Relaxed structures: CdSnAs2

Films of CdSnAs2 with (11-20) faces were cut to different thicknesses. Each has the bulk's composition, and bare surfaces. Indices refer to the conventional cell of the ordered crystal (R-3m). On the cubic axes of the simpler crystal in which Cd and Sn aren't told apart, (11-20) is of the type {110}. The in-plane lattice was held at the bulk's, and all atoms relaxed.

CdSnAs2 (R-3m), relaxed in PBEsol (GPAW):
{"group": "R-3m", "cell": {"a": 3.967, "c": 19.541}, "sites": [["As", "6c", 0, 0, 0.2497], ["Cd", "3b", 0, 0, 0.5], ["Sn", "3a", 0, 0, 0]]}

CdSnAs2 (R-3m), relaxed in LDA (SIESTA):
{"group": "R-3m", "cell": {"a": 3.969, "c": 19.398}, "sites": [["As", "6c", 0, 0, 0.2486], ["Cd", "3b", 0, 0, 0.5], ["Sn", "3a", 0, 0, 0]]}

The (11-20) surface of CdSnAs2 (R-3m), 4.0 Å film, relaxed in LDA (SIESTA):
8
Lattice="6.8588 -0.0233 0 -2.2758 6.4885 0 0 0 14.986" pbc="T T F"
As 0.486 1.692 5.812
As 4.097 4.773 5.812
Cd 2.291 3.233 6.546
Sn -1.138 3.244 7.201
Sn 0 0 7.785
Cd 3.429 -0.012 8.44
As 5.235 1.529 9.174
As -0.652 4.936 9.174

The (11-20) surface of CdSnAs2 (R-3m), 6.0 Å film, relaxed in PBEsol (GPAW):
12
Lattice="6.904 -0.0059 0 -2.2744 6.4845 0 0 0 16.972" pbc="T T F"
Sn -1.137 3.242 6.083
Cd 3.452 -0.003 6.527
As 1.374 1.523 6.66
As 3.256 4.956 6.66
Sn 0 0 8.486
As 5.034 2.143 8.486
Cd 2.315 3.239 8.486
As -0.404 4.336 8.486
As 1.374 1.523 10.312
As 3.256 4.956 10.312
Cd 3.452 -0.003 10.445
Sn -1.137 3.242 10.889

The (11-20) surface of CdSnAs2 (R-3m), 6.0 Å film, relaxed in LDA (SIESTA):
12
Lattice="6.8588 -0.0233 0 -2.2758 6.4885 0 0 0 16.972" pbc="T T F"
Sn -1.138 3.244 6.396
Cd 3.429 -0.012 6.743
As 1.306 1.599 6.661
As 3.277 4.867 6.661
Sn 0 0 8.486
As 4.766 1.726 8.486
Cd 2.291 3.233 8.486
As -0.183 4.74 8.486
Cd 3.429 -0.012 10.229
As 1.306 1.599 10.311
As 3.277 4.867 10.311
Sn -1.138 3.244 10.576

The (11-20) surface of CdSnAs2 (R-3m), 7.9 Å film, relaxed in PBEsol (GPAW):
16
Lattice="6.904 -0.0059 0 -2.2744 6.4845 0 0 0 18.958" pbc="T T F"
As 1.203 1.56 6.462
As 3.427 4.919 6.462
Sn -1.137 3.242 6.635
Cd 3.452 -0.003 6.674
Sn 0 0 8.286
Cd 2.315 3.239 8.293
As 4.645 1.639 8.516
As -0.015 4.84 8.516
As 1.122 1.598 10.442
As 3.508 4.881 10.442
Cd 3.452 -0.003 10.665
Sn -1.137 3.242 10.672
Sn 0 0 12.323
Cd 2.315 3.239 12.284
As 4.564 1.676 12.496
As 0.066 4.802 12.496

The (11-20) surface of CdSnAs2 (R-3m), 7.9 Å film, relaxed in LDA (SIESTA):
16
Lattice="6.8588 -0.0233 0 -2.2758 6.4885 0 0 0 18.958" pbc="T T F"
As 1.223 1.574 6.464
As 3.36 4.892 6.464
Sn -1.138 3.244 6.612
Cd 3.429 -0.012 6.68
Sn 0 0 8.271
Cd 2.291 3.233 8.327
As 4.595 1.631 8.515
As -0.012 4.834 8.515
As 1.125 1.59 10.443
As 3.457 4.875 10.443
Cd 3.429 -0.012 10.631
Sn -1.138 3.244 10.687
Sn 0 0 12.346
Cd 2.291 3.233 12.278
As 4.497 1.647 12.494
As 0.085 4.818 12.494
